Relaxed structures: LaYSi

One point defect at a time was put into LaYSi: Y vacancy; Y-on-La antisite; Si interstitial. The perfect cell has 30 atoms. Its lattice was held, and the atoms relaxed.

A neutral Y vacancy in LaYSi (I4/mmm), 30-atom cell, relaxed in PBEsol (GPAW):
{"group": "C2/m", "cell": {"a": 14.059, "b": 16.262, "c": 9.941, "beta": 135.0}, "sites": [["La", "4h", 0, 0.1819, 0.5], ["La", "8j", 0.1003, 0.3234, 0.2968], ["La", "8j", 0.1947, 0.1807, 0.1025], ["Si", "4h", 0, 0.3743, 0.5], ["Si", "8j", 0.1059, 0.1345, 0.3211], ["Si", "8j", 0.2058, 0.3756, 0.0936], ["Y", "2b", 0, 0.5, 0], ["Y", "4i", 0.0886, 0.5, 0.78], ["Y", "4i", 0.0889, 0, 0.8477], ["Y", "4i", 0.1812, 0, 0.6043], ["Y", "4i", 0.2437, 0.5, 0.6495]]}

A neutral Si interstitial in LaYSi (I4/mmm), 30-atom cell, relaxed in PBEsol (GPAW):
31
Lattice="4.4457 8.8914 0 8.8914 -4.4457 0 -2.2229 6.6686 -8.1309" pbc="T T T"
Y -0.191 6.269 -8.067
Y 10.882 8.875 -6.397
Si 2.221 6.608 -6.176
Si 6.711 6.671 -6.205
Si 6.624 11.136 -6.167
Si 6.751 2.659 -5.967
Si 2.42 10.681 -5.99
La 4.411 4.483 -5.308
La 8.963 4.51 -5.259
La 4.528 8.757 -5.29
La 0.323 4.366 -5.032
La 8.313 8.998 -4.929
La 2.126 6.721 -3.069
La 6.753 6.67 -3.064
La 11.127 6.679 -2.955
La 2.238 2.215 -2.872
La 6.622 2.213 -2.94
Si 4.417 4.478 -2.221
Si 4.47 8.876 -2.194
Si 8.882 4.456 -2.071
Si 4.424 -0.063 -1.965
Si 8.95 0.063 -1.999
Si 4.434 6.678 -1.089
Y 9.073 -2.169 -0.075
Y 8.762 2.346 -0.073
Y 9.047 6.566 -0.06
Y 6.701 -0.025 -0.034
Y 4.345 2.129 -0.037
Y 11.344 4.216 -0.01
Y 2.393 4.766 -0.009
Y 6.43 4.774 -0.047
